Relaxed structures: SnPtS3Se

The amount of Sb in strained SnPtS3Se was varied, by putting it in place of one Pt atom in cells of 54 and 24 atoms. In each cell the atoms and the lattice normal to the strained plane relaxed.

SnPtS3Se (P3m1), under -0.8% of biaxial strain in the (0001) plane (on the ordered crystal's own axes), relaxed in PBE+D3(BJ):
{"group": "P3m1", "cell": {"a": 3.618, "c": 11.135}, "sites": [["Pt", "1a", 0, 0, 0.1311], ["S", "1b", "1/3", "2/3", 0.0236], ["S", "1b", "1/3", "2/3", 0.4796], ["S", "1c", "2/3", "1/3", 0.2377], ["Se", "1a", 0, 0, 0.7633], ["Sn", "1c", "2/3", "1/3", 0.6148]]}

Sb substituting for Pt in SnPtS3Se (P3m1), under -0.8% of biaxial strain in the (0001) plane (on the ordered crystal's own axes), 11.1% Sb, relaxed in PBE+D3(BJ):
{"group": "R3m", "cell": {"a": 10.855, "c": 33.463}, "sites": [["Pt", "3a", 0, 0, 0.2895], ["Pt", "3a", 0, 0, 0.6224], ["Pt", "18c", 0.0001, 0.3343, 0.9559], ["S", "9b", 0.0957, 0.5478, 0.6613], ["S", "9b", 0.1101, 0.555, 0.8404], ["S", "9b", 0.1101, 0.2202, 0.5068], ["S", "9b", 0.1106, 0.2211, 0.6587], ["S", "9b", 0.1107, 0.5553, 0.992], ["S", "9b", 0.1108, 0.5554, 0.5078], ["S", "9b", 0.2152, 0.4305, 0.5845], ["S", "9b", 0.2209, 0.1104, 0.2535], ["S", "9b", 0.2222, 0.4444, 0.2535], ["Sb", "3a", 0, 0, 0.9562], ["Se", "3a", 0, 0, 0.0791], ["Se", "3a", 0, 0, 0.4114], ["Se", "3a", 0, 0, 0.7466], ["Se", "18c", 0.0002, 0.3316, 0.7459], ["Sn", "9b", 0.2221, 0.111, 0.4612], ["Sn", "9b", 0.2222, 0.4444, 0.4627], ["Sn", "9b", 0.2222, 0.4444, 0.7956]]}

Sb substituting for Pt in SnPtS3Se (P3m1), under -0.8% of biaxial strain in the (0001) plane (on the ordered crystal's own axes), 25% Sb, relaxed in PBE+D3(BJ):
{"group": "P3m1", "cell": {"a": 7.237, "c": 11.247}, "sites": [["Pt", "3d", 0.0003, 0.5002, 0.1314], ["S", "1b", "1/3", "2/3", 0.2395], ["S", "1c", "2/3", "1/3", 0.0227], ["S", "1c", "2/3", "1/3", 0.4812], ["S", "3d", 0.1664, 0.3328, 0.48], ["S", "3d", 0.1799, 0.3599, 0.0138], ["S", "3d", 0.3558, 0.1779, 0.2472], ["Sb", "1a", 0, 0, 0.1302], ["Se", "1a", 0, 0, 0.7627], ["Se", "3d", 0, 0.5, 0.7624], ["Sn", "1b", "1/3", "2/3", 0.6143], ["Sn", "3d", 0.3338, 0.1669, 0.615]]}
